Relaxed structures: NbTi2SnS8

In NbTi2SnS8, one Ti atom in 8 (site 1 of 2) was replaced by Zr or In. All runs used one cell of 48 atoms, in which the atoms and the lattice relaxed.

NbTi2SnS8 (C2), relaxed in HSE06+D3(BJ):
{"group": "C2", "cell": {"a": 11.083, "b": 6.947, "c": 6.0, "beta": 90.02}, "sites": [["Nb", "2b", 0, 0.7717, 0.5], ["S", "4c", 0.1259, 0.7589, 0.8305], ["S", "4c", 0.1278, 0.4973, 0.3512], ["S", "4c", 0.1282, 0.2323, 0.823], ["S", "4c", 0.1295, 0.0024, 0.3288], ["Sn", "2a", 0, 0.4895, 0], ["Ti", "2a", 0, 0.0009, 0], ["Ti", "2b", 0, 0.2563, 0.5]]}

Zr substituting for Ti (site 1 of 2) in NbTi2SnS8 (C2), 1 in 8, relaxed in r2SCAN+D3(BJ):
48
Lattice="-0.007 7.0758 6.1258 -0.007 -7.0758 6.1258 11.4984 0 -0.0127" pbc="T T T"
S 1.446 -0.011 2.114
S 7.159 -0.02 2.142
Ti 5.748 -1.706 3.057
Nb 11.475 -1.636 3.101
Ti 11.46 1.815 3.103
Nb 5.748 1.935 3.057
S 10.093 -3.584 3.983
S 4.336 -0.02 3.974
S 10.08 3.539 3.986
S 4.317 -3.526 4.097
S 10.045 0.014 4.106
S 4.315 3.542 4.099
S 1.458 -5.344 4.99
S 7.154 -1.892 5.041
S 7.15 5.187 5.041
S 1.434 5.306 5.006
S 7.131 -5.246 5.076
S 1.396 -1.706 5.11
S 1.405 1.649 5.053
S 7.133 1.831 5.077
Zr -0.007 -7.065 6.126
Sn -0.007 -3.595 6.126
Ti 5.742 -3.535 6.12
Sn 5.742 -0.073 6.12
Ti -0.007 0.003 6.126
Sn -0.007 3.469 6.126
Ti 5.742 3.54 6.12
Sn 5.742 7.005 6.12
S 10.088 -1.706 7.129
S 10.027 -5.344 7.25
S 4.354 -5.246 7.163
S 4.331 -1.892 7.198
S 10.08 1.649 7.186
S 4.351 1.831 7.162
S 4.334 5.187 7.198
S 10.05 5.306 7.233
S 7.168 -3.526 8.142
S 1.439 0.014 8.133
S 7.169 3.542 8.14
S 1.392 -3.584 8.256
S 7.148 -0.02 8.265
S 1.405 3.539 8.253
Nb 0.009 -1.636 9.138
Ti 0.024 1.815 9.136
Ti 5.737 -1.706 9.182
Nb 5.736 1.935 9.182
S 4.325 -0.02 10.097
S 10.039 -0.011 10.125

Zr substituting for Ti (site 1 of 2) in NbTi2SnS8 (C2), 1 in 8, relaxed in rVV10:
48
Lattice="-0.0119 7.2002 6.2347 -0.0119 -7.2002 6.2347 11.4624 0 -0.0222" pbc="T T T"
S 1.466 -0.036 2.135
S 7.165 -0.028 2.217
Ti 5.726 -1.696 3.107
Nb 11.432 -1.629 3.136
Ti 11.411 1.897 3.136
Nb 5.727 1.994 3.107
S 10.034 -3.656 4.006
S 4.288 -0.029 4
S 10.011 3.592 4.01
S 4.277 -3.607 4.174
S 9.986 -0.005 4.178
S 4.275 3.584 4.177
S 1.468 -5.467 5.073
S 7.126 -5.311 5.148
S 7.141 -1.954 5.116
S 1.408 1.648 5.127
S 7.128 1.89 5.148
S 7.137 5.248 5.116
S 1.451 5.426 5.08
S 1.403 -1.708 5.185
Zr -0.012 -7.197 6.235
Sn -0.012 -3.657 6.235
Ti 5.719 -3.602 6.224
Sn 5.719 -0.081 6.224
Ti -0.012 0 6.235
Sn -0.012 3.515 6.235
Ti 5.719 3.594 6.224
Sn 5.719 7.121 6.224
S 4.313 -5.311 7.3
S 4.297 -1.954 7.331
S 10.036 -1.708 7.263
S 10.031 1.648 7.32
S 4.31 1.89 7.299
S 4.302 5.248 7.332
S 9.971 -5.467 7.374
S 9.987 5.426 7.368
S 7.162 -3.607 8.273
S 1.453 -0.005 8.269
S 7.163 3.584 8.27
S 1.404 -3.656 8.441
S 7.15 -0.029 8.447
S 1.428 3.592 8.437
Ti 5.713 -1.696 9.34
Nb 0.007 -1.629 9.312
Ti 0.027 1.897 9.311
Nb 5.712 1.994 9.341
S 4.274 -0.028 10.231
S 9.972 -0.036 10.312

Zr substituting for Ti (site 1 of 2) in NbTi2SnS8 (C2), 1 in 8, relaxed in HSE06+D3(BJ):
48
Lattice="-0.0061 6.9696 6.0399 -0.0061 -6.9696 6.0399 11.0972 0 -0.0112" pbc="T T T"
S 1.451 -0.016 2.082
S 6.962 -0.016 2.113
Ti 5.552 -1.692 3.015
Nb 11.071 -1.631 3.039
Nb 5.551 1.898 3.018
Ti 11.073 1.768 3.072
S 9.682 -3.533 3.936
S 4.141 -0.016 3.912
S 9.69 3.495 3.908
S 4.119 -3.458 4.044
S 4.115 3.495 4.048
S 9.654 0.041 4.053
S 1.463 -5.25 4.927
S 1.431 5.238 4.915
S 6.929 -5.165 5.01
S 6.959 -1.87 4.962
S 1.411 1.605 4.962
S 6.935 1.809 5.007
S 6.955 5.107 4.967
S 1.408 -1.682 5.057
Zr -0.006 -6.935 6.04
Sn -0.006 -3.529 6.04
Ti 5.543 -3.481 6.034
Sn 5.543 -0.076 6.034
Ti -0.006 -0.021 6.04
Sn -0.006 3.406 6.04
Ti 5.543 3.49 6.034
Sn 5.543 6.899 6.034
S 9.677 -1.682 7.011
S 9.622 -5.25 7.142
S 4.156 -5.165 7.058
S 4.126 -1.87 7.107
S 9.674 1.605 7.107
S 4.15 1.809 7.061
S 4.13 5.107 7.101
S 9.654 5.238 7.153
S 6.966 -3.458 8.025
S 1.431 0.041 8.016
S 6.971 3.495 8.021
S 1.403 -3.533 8.132
S 6.944 -0.016 8.157
S 1.396 3.495 8.161
Nb 0.014 -1.631 9.03
Ti 0.012 1.768 8.997
Ti 5.533 -1.692 9.053
Nb 5.534 1.898 9.051
S 4.123 -0.016 9.955
S 9.634 -0.016 9.986

In substituting for Ti (site 1 of 2) in NbTi2SnS8 (C2), 1 in 8, relaxed in r2SCAN+D3(BJ):
48
Lattice="-0.0011 7.0692 6.1504 -0.0011 -7.0692 6.1504 11.5207 0 -0.0021" pbc="T T T"
S 1.513 0.003 2.212
S 7.17 -0.029 2.158
Ti 5.76 -1.707 3.073
Nb 0.08 -1.554 3.149
Nb 5.761 1.926 3.07
Ti 11.506 1.89 3.111
S 10.112 -3.585 4.012
S 4.351 -0.028 4.004
S 10.082 3.522 4.028
S 4.329 -3.536 4.124
S 10.089 -0.014 4.14
S 4.336 3.531 4.122
S 1.439 -5.346 4.978
S 1.43 5.272 4.98
S 7.144 -5.247 5.097
S 7.166 -1.897 5.067
S 1.404 1.684 5.115
S 7.149 1.822 5.101
S 7.163 5.174 5.062
S 1.395 -1.736 5.163
Ti 5.759 -3.537 6.149
Sn 5.759 -0.078 6.149
Ti 5.759 3.524 6.149
Sn 5.759 6.989 6.149
Sn -0.001 -3.65 6.15
Ti -0.001 0.048 6.15
Sn -0.001 3.528 6.15
In -0.001 7.026 6.15
S 10.123 -1.736 7.135
S 4.375 -5.247 7.202
S 4.353 -1.897 7.232
S 10.114 1.684 7.184
S 4.37 1.822 7.198
S 4.356 5.174 7.237
S 10.079 -5.346 7.321
S 10.088 5.272 7.319
S 7.19 -3.536 8.175
S 1.429 -0.014 8.158
S 7.182 3.531 8.176
S 1.406 -3.585 8.286
S 7.167 -0.028 8.295
S 1.437 3.522 8.271
Nb 11.438 -1.554 9.15
Ti 5.759 -1.707 9.225
Ti 0.013 1.89 9.187
Nb 5.758 1.926 9.229
S 4.348 -0.029 10.141
S 10.006 0.003 10.087

In substituting for Ti (site 1 of 2) in NbTi2SnS8 (C2), 1 in 8, relaxed in rVV10:
48
Lattice="-0.0058 7.1897 6.2621 -0.0058 -7.1897 6.2621 11.4806 0 -0.0109" pbc="T T T"
S 7.174 -0.036 2.238
S 1.529 -0.005 2.268
Ti 5.734 -1.694 3.124
Nb 5.735 1.985 3.114
Nb 0.076 -1.56 3.222
Ti 11.473 1.95 3.155
S 4.302 -0.036 4.04
S 10.04 -3.653 4.053
S 10.025 3.581 4.069
S 4.285 -3.619 4.205
S 10.026 -0.024 4.223
S 4.298 3.576 4.201
S 1.451 -5.453 5.042
S 1.449 5.37 5.048
S 7.151 -1.955 5.149
S 7.148 5.233 5.134
S 7.138 -5.308 5.168
S 1.406 -1.755 5.247
S 1.415 1.69 5.207
S 7.141 1.879 5.177
Sn -0.006 -3.723 6.262
Ti 5.735 -3.598 6.257
Sn 5.735 -0.081 6.257
Ti -0.006 0.059 6.262
Sn -0.006 3.588 6.262
Ti 5.735 3.574 6.257
In -0.006 7.133 6.262
Sn 5.735 7.099 6.257
S 4.331 -5.308 7.346
S 10.063 -1.755 7.266
S 10.054 1.69 7.307
S 4.328 1.879 7.336
S 4.318 -1.955 7.364
S 4.321 5.233 7.379
S 10.018 -5.453 7.471
S 10.02 5.37 7.465
S 7.184 -3.619 8.308
S 1.443 -0.024 8.29
S 7.171 3.576 8.313
S 1.444 3.581 8.444
S 1.429 -3.653 8.46
S 7.168 -0.036 8.474
Nb 11.393 -1.56 9.292
Ti 5.735 -1.694 9.389
Ti -0.004 1.95 9.358
Nb 5.734 1.985 9.399
S 9.94 -0.005 10.245
S 4.295 -0.036 10.275

In substituting for Ti (site 1 of 2) in NbTi2SnS8 (C2), 1 in 8, relaxed in HSE06+D3(BJ):
48
Lattice="-0.0008 6.9634 6.0652 -0.0008 -6.9634 6.0652 11.1292 0 -0.0016" pbc="T T T"
S 6.968 -0.023 2.146
S 1.511 0.002 2.186
Ti 5.556 -1.696 3.027
Nb 5.564 1.887 3.01
Nb 0.065 -1.533 3.105
Ti 11.121 1.85 3.064
S 9.715 -3.534 3.953
S 4.151 -0.026 3.959
S 9.699 3.468 3.965
S 4.128 -3.482 4.076
S 9.69 -0.011 4.093
S 4.15 3.497 4.067
S 1.443 -5.264 4.905
S 1.438 5.194 4.911
S 6.944 -5.159 5.018
S 6.975 -1.86 5.002
S 1.408 1.658 5.04
S 6.959 1.797 5.044
S 6.974 5.082 4.972
S 1.39 -1.709 5.094
Sn -0.001 -3.596 6.065
Ti 5.564 -3.465 6.064
Sn 5.564 -0.064 6.064
Ti -0.001 0.052 6.065
Sn -0.001 3.475 6.065
Ti 5.564 3.461 6.064
In -0.001 6.92 6.065
Sn 5.564 6.871 6.064
S 9.737 -1.709 7.035
S 4.184 -5.159 7.111
S 4.153 -1.86 7.126
S 9.719 1.658 7.089
S 4.168 1.797 7.085
S 9.685 -5.264 7.223
S 4.154 5.082 7.156
S 9.69 5.194 7.218
S 1.438 -0.011 8.035
S 7 -3.482 8.052
S 6.978 3.497 8.062
S 1.412 -3.534 8.175
S 6.976 -0.026 8.17
S 1.428 3.468 8.164
Nb 11.062 -1.533 9.024
Ti 5.571 -1.696 9.102
Ti 0.006 1.85 9.065
Nb 5.563 1.887 9.119
S 9.616 0.002 9.943
S 4.16 -0.023 9.983
